Relaxed structures: EuZn

In EuZn, every Eu atom was replaced by Ca, Sc or Lu. Each began in the structure of EuZn, and the atoms and the lattice relaxed within its symmetry.

EuZn (P4/mmm), spin-polarized, relaxed in LDA+U (VASP):
{"group": "P4/mmm", "cell": {"a": 3.657, "c": 3.659}, "sites": [["Eu", "1a", 0, 0, 0], ["Zn", "1d", 0.5, 0.5, 0.5]]}

EuZn (P4/mmm), spin-polarized, relaxed in HSE06 (our DFT code):
{"group": "P4/mmm", "cell": {"a": 3.845, "c": 3.828}, "sites": [["Eu", "1a", 0, 0, 0], ["Zn", "1d", 0.5, 0.5, 0.5]]}

CaZn (started in Pm-3m), relaxed in LDA+U (VASP):
{"group": "P4/mmm", "cell": {"a": 3.543, "c": 3.557}, "sites": [["Ca", "1a", 0, 0, 0], ["Zn", "1d", 0.5, 0.5, 0.5]]}

ScZn (started in Pm-3m), relaxed in LDA+U (VASP):
{"group": "P4/mmm", "cell": {"a": 3.263, "c": 3.256}, "sites": [["Sc", "1a", 0, 0, 0], ["Zn", "1d", 0.5, 0.5, 0.5]]}

LuZn (started in Pm-3m), relaxed in LDA+U (VASP):
{"group": "P4/mmm", "cell": {"a": 3.389, "c": 3.385}, "sites": [["Lu", "1a", 0, 0, 0], ["Zn", "1d", 0.5, 0.5, 0.5]]}

LuZn (started in Pm-3m), relaxed in HSE06 (our DFT code):
{"group": "P4/mmm", "cell": {"a": 3.508, "c": 3.514}, "sites": [["Lu", "1a", 0, 0, 0], ["Zn", "1d", 0.5, 0.5, 0.5]]}

LuZn (started in Pm-3m), relaxed in HISS (our DFT code):
{"group": "P4/mmm", "cell": {"a": 3.498, "c": 3.509}, "sites": [["Lu", "1a", 0, 0, 0], ["Zn", "1d", 0.5, 0.5, 0.5]]}

CaZn (P4/mmm), held on the lattice of EuZn, relaxed in PBEsol (our DFT code):
{"group": "P4/mmm", "cell": {"a": 3.647, "c": 3.654}, "sites": [["Ca", "1a", 0, 0, 0], ["Zn", "1d", 0.5, 0.5, 0.5]]}

CaZn (P4/mmm), held on the lattice of EuZn, relaxed in LDA+U (VASP):
{"group": "P4/mmm", "cell": {"a": 3.659, "c": 3.661}, "sites": [["Ca", "1a", 0, 0, 0], ["Zn", "1d", 0.5, 0.5, 0.5]]}

CaZn (P4/mmm), held on the lattice of EuZn, relaxed in r2SCAN (our DFT code):
{"group": "P4/mmm", "cell": {"a": 3.719, "c": 3.738}, "sites": [["Ca", "1a", 0, 0, 0], ["Zn", "1d", 0.5, 0.5, 0.5]]}

CaZn (P4/mmm), held on the lattice of EuZn, relaxed in HSE06 (our DFT code):
{"group": "P4/mmm", "cell": {"a": 3.845, "c": 3.828}, "sites": [["Ca", "1a", 0, 0, 0], ["Zn", "1d", 0.5, 0.5, 0.5]]}
